Computed properties of Ge2InScTe5 (P-3m1)

This crystal was derived from Ge2InSbTe5 (P3m1) by rearranging the In and Sb atoms into a pattern of space group P-3m1, then replacing Sb by Sc.

VASP relaxed the cell in rev-vdW-DF2, with PBE PAW potentials (Sc_sv, Ge_d, In_d, Te), a 500 eV cutoff, Gaussian smearing of 0.1 eV.

Computing times, on virtual CPUs of a shared server
Method | k-points | One run
rev-vdW-DF2 (VASP) | 9×9×1 | 3.3 min on 16 CPUs
One run is the wall time to compute the 18-atom cell from scratch, at fixed geometry with those k-points, plus any analysis of its bands, orbitals and charges, which differs between methods.

The density of states is a broadened average over interpolated bands, and can be 20% or more from the value at the Fermi level itself.

data_Ge2InScTe5
_symmetry_space_group_name_H-M 'P-3m1'
_symmetry_Int_Tables_number 164
_cell_length_a 4.148
_cell_length_b 4.148
_cell_length_c 35.166
_cell_angle_alpha 90
_cell_angle_beta 90
_cell_angle_gamma 120
loop_
_atom_site_label
_atom_site_fract_x
_atom_site_fract_y
_atom_site_fract_z
Ge1 0 0 0.1651
Ge2 0 0 0.3332
In1 0.3333 0.6667 0.0554
Sc1 0.6667 0.3333 0.4485
Te1 0.3333 0.6667 0.2068
Te2 0.6667 0.3333 0.2914
Te3 0 0 0
Te4 0 0 0.5
Te5 0.3333 0.6667 0.403
Te6 0.6667 0.3333 0.1027

Property | rev-vdW-DF2
Formation energy (eV/atom) | −0.436
Volume per atom (Å³) | 29.11
Density of states within 0.4 eV of E_F (states/eV per atom) | 0.28

It has no band gap in rev-vdW-DF2, and the states at the Fermi level are mainly Te p and Sc d.